Relaxed structures: Mo3Ge

In Mo3Ge, one Mo atom in 24 was replaced by V, Nb or W. All runs used one cell of 32 atoms, in which the atoms and the lattice relaxed.

V substituting for Mo in Mo3Ge (Pm-3n), 1 in 24, relaxed in r2SCAN:
{"group": "I-4m2", "cell": {"a": 9.864, "c": 9.825}, "sites": [["Ge", "8i", 0, 0.247, 0.1236], ["Ge", "8i", 0, 0.2491, 0.6251], ["Mo", "2b", 0, 0, 0.5], ["Mo", "2c", 0, 0.5, 0.25], ["Mo", "2d", 0, 0.5, 0.75], ["Mo", "4e", 0, 0, 0.246], ["Mo", "4f", 0, 0.5, 0.0002], ["Mo", "16j", 0.1249, 0.2497, 0.8752], ["Mo", "16j", 0.1249, 0.2502, 0.3747], ["V", "2a", 0, 0, 0]]}

V substituting for Mo in Mo3Ge (Pm-3n), 1 in 24, relaxed in PBEsol:
{"group": "I-4m2", "cell": {"a": 9.812, "c": 9.771}, "sites": [["Ge", "8i", 0, 0.2471, 0.1236], ["Ge", "8i", 0, 0.2491, 0.6251], ["Mo", "2b", 0, 0, 0.5], ["Mo", "2c", 0, 0.5, 0.25], ["Mo", "2d", 0, 0.5, 0.75], ["Mo", "4e", 0, 0, 0.2459], ["Mo", "4f", 0, 0.5, 0.0002], ["Mo", "16j", 0.1249, 0.2498, 0.8752], ["Mo", "16j", 0.125, 0.2501, 0.3747], ["V", "2a", 0, 0, 0]]}

V substituting for Mo in Mo3Ge (Pm-3n), 1 in 24, relaxed in HSE06:
{"group": "I-4m2", "cell": {"a": 9.815, "c": 9.775}, "sites": [["Ge", "8i", 0, 0.247, 0.1236], ["Ge", "8i", 0, 0.249, 0.6251], ["Mo", "2b", 0, 0, 0.5], ["Mo", "2c", 0, 0.5, 0.25], ["Mo", "2d", 0, 0.5, 0.75], ["Mo", "4e", 0, 0, 0.2459], ["Mo", "4f", 0, 0.5, 0.0002], ["Mo", "16j", 0.1249, 0.2497, 0.8752], ["Mo", "16j", 0.125, 0.2503, 0.3748], ["V", "2a", 0, 0, 0]]}

Nb substituting for Mo in Mo3Ge (Pm-3n), 1 in 24, relaxed in r2SCAN:
{"group": "I-4m2", "cell": {"a": 9.882, "c": 9.886}, "sites": [["Ge", "8i", 0, 0.2501, 0.6251], ["Ge", "8i", 0, 0.2509, 0.1258], ["Mo", "2b", 0, 0, 0.5], ["Mo", "2c", 0, 0.5, 0.25], ["Mo", "2d", 0, 0.5, 0.75], ["Mo", "4e", 0, 0, 0.2516], ["Mo", "4f", 0, 0.5, 0.5004], ["Mo", "16j", 0.1251, 0.2505, 0.8747], ["Mo", "16j", 0.1252, 0.2499, 0.3754], ["Nb", "2a", 0, 0, 0]]}

Nb substituting for Mo in Mo3Ge (Pm-3n), 1 in 24, relaxed in PBEsol:
{"group": "I-4m2", "cell": {"a": 9.829, "c": 9.832}, "sites": [["Ge", "8i", 0, 0.25, 0.6251], ["Ge", "8i", 0, 0.2508, 0.1258], ["Mo", "2b", 0, 0, 0.5], ["Mo", "2c", 0, 0.5, 0.25], ["Mo", "2d", 0, 0.5, 0.75], ["Mo", "4e", 0, 0, 0.2515], ["Mo", "4f", 0, 0.5, 0.5003], ["Mo", "16j", 0.1251, 0.2506, 0.8747], ["Mo", "16j", 0.1251, 0.2499, 0.3754], ["Nb", "2a", 0, 0, 0]]}

Nb substituting for Mo in Mo3Ge (Pm-3n), 1 in 24, relaxed in HSE06:
{"group": "I-4m2", "cell": {"a": 9.832, "c": 9.836}, "sites": [["Ge", "8i", 0, 0.2502, 0.6252], ["Ge", "8i", 0, 0.2509, 0.1259], ["Mo", "2b", 0, 0, 0.5], ["Mo", "2c", 0, 0.5, 0.25], ["Mo", "2d", 0, 0.5, 0.75], ["Mo", "4e", 0, 0, 0.2518], ["Mo", "4f", 0, 0.5, 0.5004], ["Mo", "16j", 0.1252, 0.2505, 0.8748], ["Mo", "16j", 0.1252, 0.2498, 0.3755], ["Nb", "2a", 0, 0, 0]]}

W substituting for Mo in Mo3Ge (Pm-3n), 1 in 24, relaxed in r2SCAN:
{"group": "I-4m2", "cell": {"a": 9.865, "c": 9.884}, "sites": [["Ge", "8i", 0, 0.2501, 0.1255], ["Ge", "8i", 0, 0.2503, 0.6252], ["Mo", "2b", 0, 0, 0.5], ["Mo", "2c", 0, 0.5, 0.25], ["Mo", "2d", 0, 0.5, 0.75], ["Mo", "4e", 0, 0, 0.2511], ["Mo", "4f", 0, 0.5, 0.5], ["Mo", "16j", 0.125, 0.2496, 0.8753], ["Mo", "16j", 0.125, 0.25, 0.3752], ["W", "2a", 0, 0, 0]]}

W substituting for Mo in Mo3Ge (Pm-3n), 1 in 24, relaxed in PBEsol:
{"group": "I-4m2", "cell": {"a": 9.814, "c": 9.829}, "sites": [["Ge", "8i", 0, 0.2503, 0.6252], ["Ge", "8i", 0, 0.2503, 0.1256], ["Mo", "2b", 0, 0, 0.5], ["Mo", "2c", 0, 0.5, 0.25], ["Mo", "2d", 0, 0.5, 0.75], ["Mo", "4e", 0, 0, 0.2512], ["Mo", "4f", 0, 0.5, 0.5001], ["Mo", "16j", 0.125, 0.2496, 0.8753], ["Mo", "16j", 0.125, 0.2499, 0.3752], ["W", "2a", 0, 0, 0]]}

W substituting for Mo in Mo3Ge (Pm-3n), 1 in 24, relaxed in HSE06:
{"group": "I-4m2", "cell": {"a": 9.818, "c": 9.835}, "sites": [["Ge", "8i", 0, 0.2503, 0.1257], ["Ge", "8i", 0, 0.2503, 0.6253], ["Mo", "2b", 0, 0, 0.5], ["Mo", "2c", 0, 0.5, 0.25], ["Mo", "2d", 0, 0.5, 0.75], ["Mo", "4e", 0, 0, 0.2513], ["Mo", "4f", 0, 0.5, 0.5001], ["Mo", "16j", 0.125, 0.2496, 0.8754], ["Mo", "16j", 0.125, 0.2499, 0.3753], ["W", "2a", 0, 0, 0]]}
